Crystal record: Pd9CoSn2 (P4/mmm)

Pd9CoSn2 was modelled from Pd9CuSn2 (P4/mmm) by replacing Cu by Co. Under r2SCAN, the cell relaxed in another spin state than its last run found. The relaxed state has a net moment of 3.2 μB per cell, against 3.6, and lies 0.189 eV per cell lower. The last r2SCAN run on this cell left a force of 0.15 eV/Å, so it isn't at rest in the electronic state that this run found.

r2SCAN: meta-GGA DFT (VASP), gave the structure
PBEsol: plane-wave DFT (VASP), relaxed for itself
SevenNet-0: machine-learned potential, relaxed for itself

Computing times, on virtual CPUs of a shared Intel Xeon server
Method | k-points | One run
r2SCAN (VASP) | 9×9×3 | 6.6 min on 16 CPUs
PBEsol (VASP) | 9×9×3 | 3.4 min on 6 CPUs
SevenNet-0 | n/a | under 1 s on 1 CPU
One run is the wall time to compute the 12-atom cell from scratch, at fixed geometry with those k-points, plus any analysis of its bands, orbitals and charges, which differs between methods.

r2SCAN tends to overstate a metal's moments. Optical values are for the mean permittivity over polarisations, from direct transitions, broadened by 0.1 eV or more, and lack excitons, local fields and phonons. They have a k-mesh of their own (12×12×4), which can leave them a few per cent off. Free electrons have Gaussian fillings of 0.2 eV here, and an assumed damping of 0.1 eV. In tests on known metals, the reflectance of orange or red light was typically 5 points off, but up to 30 in coloured ones such as copper and gold. In tests on known crystals, the index and extinction at 193 nm were typically 0.1 off, and at times 0.6. The density of states is a broadened average over interpolated bands, and can be 20% or more from the value at the Fermi level itself. The spins were started parallel, and another order may lie lower.

The crystal is tetragonal (P4/mmm). Its primitive cell in extended XYZ format, in Å:
12
Lattice="2.8138 0 2.8138 2.8138 0 -2.8138 0 11.755 0" pbc="T T T"
Co 2.814 0 0
Pd 0 0 0
Pd 1.407 5.877 -1.407
Pd 1.407 5.877 1.407
Pd 0 3.879 0
Pd 0 7.876 0
Pd 1.407 1.861 -1.407
Pd 1.407 9.894 -1.407
Pd 1.407 1.861 1.407
Pd 1.407 9.894 1.407
Sn 2.814 3.84 0
Sn 2.814 7.915 0

Property | r2SCAN | PBEsol | SevenNet-0
Formation energy (eV/atom) | −0.299 | −0.313 | −0.307
Spin moment per atom (μB) | 0.30 | 0.29 | n/a
Volume per atom (Å³) | 15.51 | 15.06 | 15.97
Reflectance at 589 nm (%) | 67.4 | 67.4 | n/a
Refractive index at 589 nm | 2.74 | 2.59 | n/a
Extinction coefficient at 193 nm | 1.59 | 1.67 | n/a
Bulk modulus (GPa) | n/a | n/a | 162
Density of states within 0.4 eV of E_F (states/eV per atom) | 0.77 | 0.87 | n/a

It has no band gap in r2SCAN, and the states at the Fermi level are mainly Pd d and Co d.

At 0 K, SevenNet-0 finds no imaginary vibration in a supercell of 48 atoms.